Zr4O4TeS3 (I4mm)

Zr4O4TeS3 was built from ZrOTe (P4/nmm) by replacing 75% of the Te by S in an ordered pattern.

How was it computed?
Structure relaxed by HSE06+D3 in the program VASP. Relaxed separately: r2SCAN+D3(BJ) (VASP) and the machine-learned potential MACE-MPA-0+D3(BJ).

Computing times, on virtual CPUs of a shared AMD EPYC server
Method | k-points | One run
HSE06+D3 (VASP) | 3×3×3 | 6.7 min on 16 CPUs
r2SCAN+D3(BJ) (VASP) | 5×5×5 | 3.3 min on 1 CPU
TASK (VASP) | 5×5×5 | 3.3 min on 1 CPU
MACE-MPA-0+D3(BJ) | n/a | under 1 s on 1 CPU
One run is the wall time to compute the 12-atom cell from scratch, at fixed geometry with those k-points, plus any analysis of its bands, orbitals and charges, which differs between methods. Semilocal runs correct the energies, forces and stresses of HSE06+D3 (VASP) for a coarse k-mesh, and a single run's time leaves them out.

Spin-orbit coupling is left out of the properties listed below, though the crystal holds Te. The formation energy's elemental references include the S8 molecule. HSE06+D3 (VASP): In tests on layered crystals, this functional mostly had a layer's own lattice within 1%, but put the layers 2 to 3% too far apart. The HSE06+D3 k-mesh is coarse, which can put its gap about 0.05 eV off.

Where are the atoms?
The crystal is tetragonal (I4mm). Its primitive cell in fractional coordinates:
a, b, c = 4.918, 4.918, 9.081 Å; α, β, γ = 105.71°, 105.71°, 90°
O 0.9997 0.9961 0.9958
O 0.4961 0.4997 0.9958
O 0.9997 0.4997 0.9958
O 0.4961 0.9961 0.9958
Zr 0.8226 0.8226 0.1452
Zr 0.3226 0.3226 0.1452
Zr 0.6739 0.1739 0.8478
Zr 0.1714 0.6714 0.8427
S 0.0984 0.0984 0.6968
S 0.5984 0.5984 0.6968
S 0.8955 0.3955 0.291
Te 0.4257 0.9257 0.3513

What is known of its stability?
At 0 K, MACE-MPA-0+D3(BJ) finds no imaginary vibration in a supercell of 48 atoms.

What does the calculation predict?
Property | Method and value
Band gap (eV) | HSE06+D3 gives 1.76, r2SCAN+D3(BJ) gives 1.30
Formation energy (eV/atom) | r2SCAN+D3(BJ) gives −2.705, MACE-MPA-0+D3(BJ) gives −2.497
Volume per atom (Å³) | HSE06+D3 gives 16.91, r2SCAN+D3(BJ) gives 16.68, MACE-MPA-0+D3(BJ) gives 16.24
Bulk modulus (GPa) | MACE-MPA-0+D3(BJ) gives 80

In HSE06+D3 the gap is direct in this ordered cell; the valence edge is mainly Te p and S p; the conduction edge is mainly Zr d.